Relaxed structures from a DFT study of Fe on In's site in InP (F-43m); neutral

They can include metastable forms, forms that only their symmetry keeps from distorting, and reference structures, such as a clean host or a free molecule. Many lattices were held, and may come from another functional.

A supercell with the defect (1 Fe, 31 In and 32 P atoms, net moment 5 μB), relaxed in r2SCAN:
64
Lattice="0 11.8937 0 -11.8937 0 0 0 0 11.8937" pbc="T T T"
In -5.947 0 0
Fe 0 0 0
In -8.957 2.937 0.006
In -5.947 5.946 0
In 0 5.947 0
In -2.937 8.956 0.006
P -10.52 1.374 1.374
P -1.374 10.52 1.374
P -4.455 1.484 1.484
P -7.449 4.444 1.479
P -1.484 4.455 1.484
P -10.41 7.438 1.484
P -4.445 7.449 1.479
P -7.438 10.409 1.484
In -8.957 0.006 2.937
In -11.887 2.937 2.937
In -0.006 8.956 2.937
In -2.937 11.887 2.937
In -5.948 2.97 2.97
In -8.923 5.946 2.97
In -2.971 5.948 2.97
In -5.946 8.923 2.97
P -7.449 1.479 4.444
P -10.415 4.444 4.444
P -1.479 7.449 4.445
P -4.444 10.414 4.444
P -1.484 1.484 4.455
P -4.459 4.459 4.459
P -7.435 7.434 4.459
P -10.41 10.409 4.455
In -5.947 -0.001 5.947
In 0 0 5.947
In -8.923 2.97 5.946
In -2.971 2.97 5.948
In -5.947 5.947 5.947
In 0 5.946 5.947
In -8.923 8.923 5.948
In -2.97 8.923 5.946
P -10.41 1.484 7.438
P -4.445 1.479 7.449
P -1.479 4.444 7.449
P -7.435 4.459 7.435
P -10.415 7.449 7.449
P -4.459 7.434 7.434
P -7.449 10.414 7.449
P -1.484 10.41 7.438
In -5.946 2.97 8.923
In -8.923 5.948 8.923
In -2.97 5.946 8.923
In -5.948 8.923 8.923
In -2.937 0.006 8.957
In -0.006 2.937 8.957
In -11.887 8.957 8.957
In -8.957 11.887 8.956
P -7.438 1.484 10.41
P -4.445 4.444 10.415
P -10.41 4.455 10.41
P -7.449 7.449 10.414
P -1.484 7.438 10.41
P -4.455 10.41 10.41
P -1.374 1.374 10.52
P -10.52 10.52 10.52
In -2.937 2.937 11.888
In -8.957 8.957 11.887

A supercell with the defect (1 Fe, 107 In and 108 P atoms, net moment 5 μB), relaxed in r2SCAN:
216
Lattice="0 17.8406 0 -17.8406 0 0 0 0 17.8406" pbc="T T T"
In -11.897 0 0
In -5.944 0 0
In -14.908 2.933 0.007
In -8.921 2.971 0
In -11.908 5.932 0.001
In -5.932 5.932 0
In 0.001 5.944 -0.001
In -14.87 8.92 0
In -8.92 8.92 0.001
In -2.971 8.92 0
In -11.908 11.908 0
In -5.932 11.909 0
In 0 11.896 0
In -8.92 14.87 0
In -2.932 14.909 0.007
P -16.47 1.372 1.372
P -1.367 16.473 1.367
P -10.409 1.486 1.486
P -4.453 1.483 1.483
P -13.405 4.436 1.48
P -7.431 4.457 1.486
P -1.483 4.454 1.483
P -16.354 7.432 1.486
P -10.414 7.427 1.482
P -4.457 7.431 1.486
P -13.384 10.41 1.486
P -7.427 10.414 1.482
P -1.486 10.409 1.486
P -16.358 13.388 1.483
P -10.41 13.384 1.486
P -4.435 13.406 1.479
P -13.388 16.358 1.483
P -7.432 16.355 1.486
In -14.908 0.006 2.932
In -17.835 2.933 2.933
In -0.007 14.909 2.932
In -2.932 17.834 2.932
In -8.92 0 2.971
In -11.902 2.97 2.97
In -5.94 2.97 2.97
In -14.871 5.939 2.97
In -8.921 5.944 2.97
In -2.97 5.941 2.97
In -11.896 8.919 2.97
In -5.945 8.921 2.97
In 0 8.92 2.971
In -14.871 11.9 2.97
In -8.919 11.896 2.97
In -2.97 11.902 2.97
In -11.9 14.871 2.97
In -5.938 14.871 2.97
P -13.405 1.479 4.436
P -16.361 4.436 4.436
P -1.479 13.406 4.435
P -4.435 16.362 4.435
P -7.431 1.486 4.457
P -1.483 1.483 4.453
P -10.41 4.456 4.457
P -4.459 4.459 4.459
P -13.384 7.43 4.457
P -7.433 7.433 4.457
P -1.486 7.431 4.457
P -16.355 10.41 4.457
P -10.407 10.407 4.457
P -4.456 10.411 4.456
P -13.382 13.382 4.459
P -7.43 13.384 4.456
P -16.358 16.358 4.453
P -10.41 16.355 4.457
In -11.908 0 5.932
In -5.932 0 5.932
In 0 0 5.944
In -14.871 2.97 5.939
In -8.921 2.97 5.945
In -2.97 2.97 5.94
In -11.896 5.945 5.945
In -5.946 5.946 5.946
In 0 5.932 5.932
In -14.871 8.92 5.945
In -8.92 8.92 5.945
In -2.97 8.921 5.945
In -11.895 11.895 5.946
In -5.945 11.896 5.945
In 0 11.909 5.932
In -14.871 14.871 5.94
In -8.919 14.87 5.944
In -2.97 14.871 5.939
P -16.354 1.486 7.432
P -10.414 1.482 7.427
P -4.457 1.486 7.431
P -13.384 4.456 7.431
P -7.433 4.457 7.433
P -1.486 4.457 7.431
P -16.358 7.427 7.427
P -10.408 7.433 7.433
P -4.457 7.433 7.433
P -13.383 10.407 7.433
P -7.433 10.408 7.433
P -1.482 10.414 7.427
P -16.355 13.384 7.431
P -10.407 13.383 7.433
P -4.456 13.384 7.43
P -13.384 16.355 7.431
P -7.427 16.359 7.427
P -1.486 16.354 7.432
In -14.87 0 8.92
In -8.92 -0.001 8.92
In -2.971 0 8.92
In -11.896 2.97 8.92
In -5.945 2.97 8.921
In 0 2.971 8.92
In -14.871 5.944 8.92
In -8.92 5.945 8.921
In -2.97 5.944 8.921
In -11.896 8.92 8.921
In -5.945 8.92 8.92
In -0.001 8.92 8.92
In -14.871 11.896 8.921
In -8.92 11.895 8.92
In -2.97 11.896 8.919
In -11.896 14.87 8.921
In -5.945 14.87 8.919
In 0 14.87 8.92
P -13.384 1.486 10.41
P -7.427 1.482 10.414
P -1.486 1.486 10.408
P -16.355 4.457 10.41
P -10.408 4.457 10.408
P -4.457 4.456 10.41
P -13.383 7.433 10.408
P -7.433 7.433 10.408
P -1.482 7.427 10.414
P -16.358 10.414 10.414
P -10.408 10.408 10.408
P -4.457 10.407 10.407
P -13.384 13.384 10.41
P -7.433 13.383 10.407
P -1.485 13.384 10.41
P -16.354 16.354 10.408
P -10.414 16.358 10.414
P -4.457 16.355 10.41
In -11.908 0 11.908
In -5.932 0 11.908
In 0.001 0 11.896
In -14.871 2.97 11.9
In -8.92 2.97 11.896
In -2.97 2.97 11.902
In -11.895 5.945 11.895
In -5.945 5.945 11.896
In 0 5.932 11.908
In -14.871 8.921 11.896
In -8.92 8.92 11.896
In -2.97 8.919 11.896
In -11.896 11.895 11.896
In -5.946 11.895 11.895
In 0 11.908 11.908
In -14.871 14.871 11.902
In -8.921 14.87 11.896
In -2.97 14.87 11.9
P -16.358 1.483 13.388
P -10.41 1.486 13.384
P -4.436 1.48 13.405
P -1.48 4.436 13.405
P -13.382 4.458 13.382
P -7.43 4.457 13.384
P -16.355 7.431 13.384
P -10.408 7.433 13.383
P -4.457 7.43 13.384
P -13.384 10.41 13.384
P -7.433 10.407 13.383
P -1.486 10.41 13.384
P -16.361 13.405 13.405
P -10.41 13.384 13.384
P -4.459 13.382 13.382
P -13.405 16.361 13.405
P -7.431 16.355 13.384
P -1.483 16.358 13.387
In -8.92 0 14.87
In -2.933 0.006 14.908
In -0.007 2.933 14.908
In -11.9 2.97 14.871
In -5.939 2.97 14.871
In -14.871 5.94 14.871
In -8.92 5.944 14.871
In -2.97 5.939 14.871
In -11.896 8.921 14.871
In -5.945 8.92 14.871
In 0 8.92 14.87
In -14.871 11.901 14.871
In -8.921 11.896 14.871
In -2.97 11.9 14.871
In -17.835 14.908 14.908
In -11.902 14.871 14.871
In -5.94 14.87 14.871
In -14.908 17.833 14.908
P -13.388 1.483 16.358
P -7.432 1.486 16.354
P -4.436 4.436 16.361
P -16.358 4.452 16.358
P -10.41 4.457 16.355
P -13.384 7.431 16.355
P -7.427 7.427 16.358
P -1.486 7.432 16.354
P -16.354 10.408 16.354
P -10.414 10.414 16.358
P -4.457 10.41 16.355
P -13.405 13.405 16.361
P -7.431 13.384 16.355
P -1.483 13.388 16.358
P -10.408 16.355 16.354
P -4.453 16.358 16.358
P -1.373 1.371 16.47
P -16.469 16.468 16.469
Fe 0.002 0.002 17.839
In -2.933 2.933 17.835
In -14.908 14.907 17.835

A supercell with the defect (1 Fe, 31 In and 32 P atoms, net moment 5 μB), relaxed in HSE06 with r2SCAN's correction to the forces for the k-mesh:
64
Lattice="0 11.8446 0 -11.8446 0 0 0 0 11.8446" pbc="T T T"
In -5.922 0 0
In -8.914 2.931 0.002
In -2.931 2.93 0
In -5.924 5.921 0
In 0 5.922 0
In -8.915 8.914 -0.001
In -2.933 8.911 0.007
Fe -0.002 11.843 0.002
P -10.456 1.388 1.383
P -1.391 10.454 1.391
P -4.437 1.479 1.479
P -7.416 4.429 1.472
P -1.477 4.44 1.477
P -10.366 7.408 1.478
P -4.429 7.415 1.474
P -7.404 10.368 1.477
In -8.915 0.001 2.931
In 0.001 2.93 2.931
In -0.007 8.911 2.933
In -2.933 11.838 2.933
In -5.925 2.958 2.959
In -8.887 5.92 2.959
In -2.96 5.923 2.96
In -5.922 8.885 2.96
P -7.416 1.474 4.426
P -1.478 1.479 4.437
P -10.37 4.429 4.426
P -4.44 4.441 4.44
P -7.404 7.404 4.44
P -1.474 7.415 4.429
P -10.366 10.366 4.437
P -4.429 10.371 4.429
In -5.923 0 5.923
In 0 0 5.922
In -8.886 2.959 5.92
In -2.959 2.958 5.925
In -5.923 5.922 5.923
In 0 5.921 5.923
In -8.887 8.885 5.924
In -2.96 8.885 5.922
P -10.364 1.48 7.404
P -4.426 1.474 7.416
P -7.402 4.442 7.402
P -1.473 4.429 7.416
P -10.37 7.419 7.416
P -4.44 7.405 7.403
P -7.415 10.372 7.415
P -1.477 10.368 7.405
In -2.93 0.001 8.915
In -0.002 2.931 8.914
In -5.92 2.959 8.886
In -8.886 5.924 8.886
In -2.959 5.92 8.887
In -5.924 8.886 8.887
In 0.001 8.914 8.915
In -8.913 11.841 8.913
P -7.404 1.48 10.364
P -10.364 4.441 10.364
P -4.426 4.429 10.37
P -7.416 7.419 10.37
P -1.478 7.408 10.366
P -4.437 10.367 10.366
P -1.383 1.389 10.457
P -10.456 10.462 10.456

A supercell with the defect (1 Fe, 31 In and 32 P atoms, net moment 5 μB), relaxed in PBEsol with r2SCAN's correction to the forces for the k-mesh:
64
Lattice="0 11.8636 0 -11.8636 0 0 0 0 11.8636" pbc="T T T"
In -5.933 -0.001 0.001
Fe -0.001 -0.001 0.001
In -8.943 2.921 0.014
In -5.933 5.931 0.001
In -0.001 5.931 0.001
In -2.923 8.941 0.014
P -10.52 1.343 1.341
P -1.341 10.522 1.341
P -4.44 1.48 1.478
P -7.432 4.432 1.474
P -1.478 4.442 1.478
P -10.384 7.424 1.478
P -4.43 7.434 1.474
P -7.422 10.386 1.478
In -8.943 0.012 2.923
In -11.852 2.921 2.923
In -0.014 8.941 2.923
In -2.923 11.85 2.923
In -5.933 2.961 2.963
In -8.902 5.931 2.963
In -2.963 5.931 2.963
In -5.933 8.9 2.963
P -7.432 1.475 4.43
P -1.478 1.48 4.44
P -10.388 4.432 4.43
P -4.447 4.449 4.447
P -7.415 7.417 4.447
P -1.473 7.434 4.43
P -10.384 10.386 4.44
P -4.43 10.39 4.43
In -5.933 -0.001 5.933
In -0.001 -0.001 5.933
In -8.902 2.961 5.933
In -2.963 2.961 5.933
In -5.933 5.931 5.933
In -0.001 5.931 5.933
In -8.902 8.9 5.933
In -2.963 8.9 5.933
P -10.384 1.48 7.422
P -4.43 1.475 7.432
P -7.415 4.449 7.415
P -1.473 4.432 7.432
P -10.388 7.434 7.432
P -4.447 7.417 7.415
P -7.432 10.39 7.432
P -1.478 10.386 7.422
In -2.923 0.012 8.943
In -0.014 2.921 8.943
In -5.933 2.961 8.902
In -8.902 5.931 8.902
In -2.963 5.931 8.902
In -11.852 8.941 8.943
In -5.933 8.9 8.902
In -8.943 11.85 8.943
P -7.422 1.48 10.384
P -10.384 4.442 10.384
P -4.43 4.432 10.388
P -7.432 7.434 10.388
P -1.478 7.424 10.384
P -4.44 10.386 10.384
P -1.341 1.343 10.52
P -10.52 10.522 10.52
In -2.923 2.921 11.852
In -8.943 8.941 11.852
